Relaxed structures: Pt2Si

Biaxial strain was applied to Pt2Si in the (001) plane. Positive strain is tensile. The atoms and the rest of the lattice relaxed, so that the only stress is the imposed one.

Pt2Si (I4/mmm), relaxed in revPBE (VASP):
{"group": "I4/mmm", "cell": {"a": 3.981, "c": 6.043}, "sites": [["Pt", "4d", 0, 0.5, 0.25], ["Si", "2a", 0, 0, 0]]}

Pt2Si (I4/mmm), -3% biaxial strain in the (001) plane, relaxed in PBEsol (our DFT code):
{"group": "I4/mmm", "cell": {"a": 3.811, "c": 6.175}, "sites": [["Pt", "4d", 0, 0.5, 0.25], ["Si", "2a", 0, 0, 0]]}

Pt2Si (I4/mmm), -3% biaxial strain in the (001) plane, relaxed in revPBE (VASP):
{"group": "I4/mmm", "cell": {"a": 3.862, "c": 6.262}, "sites": [["Pt", "4d", 0, 0.5, 0.25], ["Si", "2a", 0, 0, 0]]}

Pt2Si (I4/mmm), -3% biaxial strain in the (001) plane, relaxed in r2SCAN (our DFT code):
{"group": "I4/mmm", "cell": {"a": 3.824, "c": 6.182}, "sites": [["Pt", "4d", 0, 0.5, 0.25], ["Si", "2a", 0, 0, 0]]}

Pt2Si (I4/mmm), -1.5% biaxial strain in the (001) plane, relaxed in PBEsol (our DFT code):
{"group": "I4/mmm", "cell": {"a": 3.87, "c": 6.053}, "sites": [["Pt", "4d", 0, 0.5, 0.25], ["Si", "2a", 0, 0, 0]]}

Pt2Si (I4/mmm), -1.5% biaxial strain in the (001) plane, relaxed in revPBE (VASP):
{"group": "I4/mmm", "cell": {"a": 3.922, "c": 6.144}, "sites": [["Pt", "4d", 0, 0.5, 0.25], ["Si", "2a", 0, 0, 0]]}

Pt2Si (I4/mmm), -1.5% biaxial strain in the (001) plane, relaxed in r2SCAN (our DFT code):
{"group": "I4/mmm", "cell": {"a": 3.883, "c": 6.064}, "sites": [["Pt", "4d", 0, 0.5, 0.25], ["Si", "2a", 0, 0, 0]]}

Pt2Si (I4/mmm), +1.5% biaxial strain in the (001) plane, relaxed in PBEsol (our DFT code):
{"group": "I4/mmm", "cell": {"a": 3.987, "c": 5.841}, "sites": [["Pt", "4d", 0, 0.5, 0.25], ["Si", "2a", 0, 0, 0]]}

Pt2Si (I4/mmm), +1.5% biaxial strain in the (001) plane, relaxed in revPBE (VASP):
{"group": "I4/mmm", "cell": {"a": 4.041, "c": 5.943}, "sites": [["Pt", "4d", 0, 0.5, 0.25], ["Si", "2a", 0, 0, 0]]}

Pt2Si (I4/mmm), +1.5% biaxial strain in the (001) plane, relaxed in r2SCAN (our DFT code):
{"group": "I4/mmm", "cell": {"a": 4.001, "c": 5.863}, "sites": [["Pt", "4d", 0, 0.5, 0.25], ["Si", "2a", 0, 0, 0]]}

Pt2Si (I4/mmm), +3% biaxial strain in the (001) plane, relaxed in PBEsol (our DFT code):
{"group": "I4/mmm", "cell": {"a": 4.046, "c": 5.589}, "sites": [["Pt", "4d", 0, 0.5, 0.25], ["Si", "2a", 0, 0, 0]]}

Pt2Si (I4/mmm), +3% biaxial strain in the (001) plane, relaxed in revPBE (VASP):
{"group": "I4/mmm", "cell": {"a": 4.101, "c": 5.666}, "sites": [["Pt", "4d", 0, 0.5, 0.25], ["Si", "2a", 0, 0, 0]]}

Pt2Si (I4/mmm), +3% biaxial strain in the (001) plane, relaxed in r2SCAN (our DFT code):
{"group": "I4/mmm", "cell": {"a": 4.061, "c": 5.604}, "sites": [["Pt", "4d", 0, 0.5, 0.25], ["Si", "2a", 0, 0, 0]]}

Pt2Si (I4/mmm), +3% biaxial strain in the (001) plane, other dimensions held, relaxed in PBEsol (our DFT code):
{"group": "I4/mmm", "cell": {"a": 4.046, "c": 5.947}, "sites": [["Pt", "4d", 0, 0.5, 0.25], ["Si", "2a", 0, 0, 0]]}

Pt2Si (I4/mmm), +3% biaxial strain in the (001) plane, other dimensions held, relaxed in revPBE (VASP):
{"group": "I4/mmm", "cell": {"a": 4.101, "c": 6.043}, "sites": [["Pt", "4d", 0, 0.5, 0.25], ["Si", "2a", 0, 0, 0]]}

Pt2Si (I4/mmm), +3% biaxial strain in the (001) plane, other dimensions held, relaxed in r2SCAN (our DFT code):
{"group": "I4/mmm", "cell": {"a": 4.061, "c": 5.964}, "sites": [["Pt", "4d", 0, 0.5, 0.25], ["Si", "2a", 0, 0, 0]]}
